Relaxed structures: CaLa2CoO6

One point defect at a time was put into CaLa2CoO6: La vacancy; Ca-on-La antisite; F interstitial. The perfect cell has 30 atoms. Its lattice was held, and the atoms relaxed.

CaLa2CoO6 (R-3), spin-polarized, relaxed in r2SCAN:
{"group": "R-3", "cell": {"a": 5.747, "c": 13.354}, "sites": [["Ca", "3a", 0, 0, 0], ["Co", "3b", 0, 0, 0.5], ["La", "6c", 0, 0, 0.2572], ["O", "18f", 0.0388, 0.4362, 0.2469]]}

A neutral La vacancy in CaLa2CoO6 (R-3), 30-atom cell, spin-polarized, relaxed in r2SCAN:
29
Lattice="2.8733 4.9768 0 2.8733 -4.9768 0 0 0 -13.3536" pbc="T T T"
Ca 0 0 -13.153
O 3.408 -3.011 -12.371
O 1.436 -1.446 -12.371
O 3.777 -0.52 -12.371
La 2.873 1.659 -12.221
Co 2.873 -1.659 -11.209
O 1.761 -2.657 -10.185
O 4.294 -2.124 -10.185
O 2.565 -0.196 -10.185
Ca 2.873 1.659 -8.965
La 2.873 -1.659 -8.142
O 4.171 0.357 -7.554
O 1.097 1.186 -7.554
O 3.352 3.433 -7.554
Co 0 0 -6.625
O 2.398 -3.558 -5.505
O 4.755 -1.121 -5.505
O 1.467 -0.298 -5.505
La 2.873 1.659 -5.547
Ca 2.873 -1.659 -4.479
La 0 0 -3.34
O 3.304 0.183 -3.261
O 1.38 2.024 -3.261
O 3.936 2.77 -3.261
Co 2.873 1.659 -2.198
O 1.778 0.565 -1.173
O 4.369 1.258 -1.173
O 2.473 3.155 -1.173
La 2.873 -1.659 -1.052

A neutral La vacancy in CaLa2CoO6 (R-3), 30-atom cell, spin-polarized, relaxed in PBEsol:
29
Lattice="2.8627 4.9583 0 2.8627 -4.9583 0 0 0 -13.1989" pbc="T T T"
Ca 0 0 -13.004
O 3.396 -2.997 -12.232
O 1.432 -1.443 -12.232
O 3.76 -0.519 -12.232
La 2.863 1.653 -12.116
Co 2.863 -1.653 -11.069
O 1.77 -2.672 -10.059
O 4.292 -2.089 -10.059
O 2.526 -0.197 -10.059
Ca 2.863 1.653 -8.862
La 2.863 -1.653 -8.039
O 4.146 0.343 -7.475
O 1.087 1.196 -7.475
O 3.355 3.419 -7.475
Co 0 0 -6.56
La 2.863 1.653 -5.47
O 2.378 -3.55 -5.43
O 4.748 -1.124 -5.43
O 1.462 -0.284 -5.43
Ca 2.863 -1.653 -4.431
La 0 0 -3.321
O 3.299 0.184 -3.233
O 1.373 2.009 -3.233
O 3.917 2.765 -3.233
Co 2.863 1.653 -2.176
O 1.782 0.553 -1.139
O 4.356 1.267 -1.139
O 2.45 3.138 -1.139
La 2.863 -1.653 -1.045

A neutral Ca-on-La antisite in CaLa2CoO6 (R-3), 30-atom cell, spin-polarized, relaxed in r2SCAN:
30
Lattice="2.8733 4.9768 0 2.8733 -4.9768 0 0 0 -13.3536" pbc="T T T"
Ca 0 0 -13.267
O 3.391 -3.064 -12.256
O 1.398 -1.404 -12.256
O 3.831 -0.509 -12.256
La 2.873 1.659 -12.313
Co 2.873 -1.659 -11.141
O 1.902 -2.844 -10.086
O 4.386 -1.907 -10.086
O 2.332 -0.225 -10.086
Ca 0 0 -9.692
Ca 2.873 1.659 -8.973
La 2.873 -1.659 -7.959
O 4.225 0.342 -7.723
O 1.057 1.147 -7.723
O 3.338 3.488 -7.723
Co 0 0 -6.669
O 2.4 -3.523 -5.593
O 4.725 -1.137 -5.593
O 1.496 -0.316 -5.593
La 2.873 1.659 -5.523
Ca 2.873 -1.659 -4.465
La 0 0 -3.393
O 3.336 0.192 -3.293
O 1.371 1.991 -3.293
O 3.912 2.794 -3.293
Co 2.873 1.659 -2.224
O 1.814 0.529 -1.161
O 4.382 1.307 -1.161
O 2.424 3.141 -1.161
La 2.873 -1.659 -1.029

A neutral Ca-on-La antisite in CaLa2CoO6 (R-3), 30-atom cell, spin-polarized, relaxed in PBEsol:
30
Lattice="2.8627 4.9583 0 2.8627 -4.9583 0 0 0 -13.1989" pbc="T T T"
Ca 0 0 -13.115
La 2.863 1.653 -12.19
O 3.386 -3.049 -12.132
O 1.392 -1.408 -12.132
O 3.81 -0.502 -12.132
Co 2.863 -1.653 -11.016
O 1.899 -2.839 -9.959
O 4.372 -1.894 -9.959
O 2.317 -0.225 -9.959
Ca 0 0 -9.57
Ca 2.863 1.653 -8.868
La 2.863 -1.653 -7.896
O 4.206 0.338 -7.628
O 1.053 1.147 -7.628
O 3.33 3.473 -7.628
Co 0 0 -6.584
O 2.385 -3.516 -5.508
O 4.715 -1.135 -5.508
O 1.488 -0.307 -5.508
La 2.863 1.653 -5.448
Ca 2.863 -1.653 -4.414
La 0 0 -3.367
O 3.328 0.194 -3.267
O 1.367 1.979 -3.267
O 3.893 2.785 -3.267
Co 2.863 1.653 -2.202
O 1.811 0.525 -1.144
O 4.365 1.306 -1.144
O 2.412 3.127 -1.144
La 2.863 -1.653 -1.001

A neutral F interstitial in CaLa2CoO6 (R-3), 30-atom cell, spin-polarized, relaxed in r2SCAN:
31
Lattice="2.8733 4.9768 0 2.8733 -4.9768 0 0 0 -13.3536" pbc="T T T"
Ca 2.891 -4.926 -13.318
La 2.863 1.73 -12.257
O 3.326 -3.064 -12.188
O 1.359 -1.244 -12.174
O 3.912 -0.455 -12.186
Co 2.844 -1.561 -11.134
La 2.806 -4.851 -10.068
O 1.749 -2.697 -10.087
O 4.311 -1.897 -10.074
O 2.385 0.028 -10.094
Ca 2.809 1.865 -8.782
O 3.265 3.898 -8.078
La 2.693 -1.334 -8.031
O 0.792 1.266 -7.737
O 4.054 0.544 -7.417
O 1.456 2.277 -6.954
Co 2.883 -4.923 -6.629
O 1.694 -0.471 -5.811
F 4.993 -1.201 -5.308
La 3.05 1.463 -5.261
O 2.494 -3.761 -5.212
Ca 2.969 -1.759 -4.504
La 0.097 -0.011 -3.214
O 3.384 0.081 -3.202
O 1.458 2 -3.196
O 4.032 2.802 -3.191
Co 2.936 1.665 -2.149
O 1.876 0.557 -1.088
O 4.422 1.342 -1.112
O 2.455 3.166 -1.091
La 2.917 -1.63 -1.027

A neutral F interstitial in CaLa2CoO6 (R-3), 30-atom cell, spin-polarized, relaxed in PBEsol:
31
Lattice="2.8627 4.9583 0 2.8627 -4.9583 0 0 0 -13.1989" pbc="T T T"
Ca 2.882 -4.909 -13.165
La 2.864 1.708 -12.146
O 3.319 -3.06 -12.021
O 1.346 -1.259 -12.049
O 3.916 -0.449 -12.038
Co 2.831 -1.564 -10.997
O 2.359 0.017 -9.979
La 5.648 0.12 -9.982
O 1.733 -2.713 -9.949
O 4.3 -1.876 -9.91
Ca 2.805 1.842 -8.69
La 2.686 -1.35 -7.972
O 3.253 3.874 -7.952
O 0.769 1.261 -7.641
O 4.055 0.516 -7.324
O 1.453 2.257 -6.878
Co 2.873 -4.903 -6.549
O 1.673 -0.437 -5.75
F 4.982 -1.185 -5.254
O 2.481 -3.738 -5.176
La 3.036 1.484 -5.163
Ca 2.956 -1.736 -4.447
O 3.384 0.091 -3.164
O 1.442 1.979 -3.201
O 4.029 2.816 -3.178
La 0.106 -0.008 -3.149
Co 2.928 1.665 -2.131
O 1.857 0.55 -1.079
O 4.417 1.355 -1.086
O 2.442 3.159 -1.104
La 2.897 -1.611 -0.991
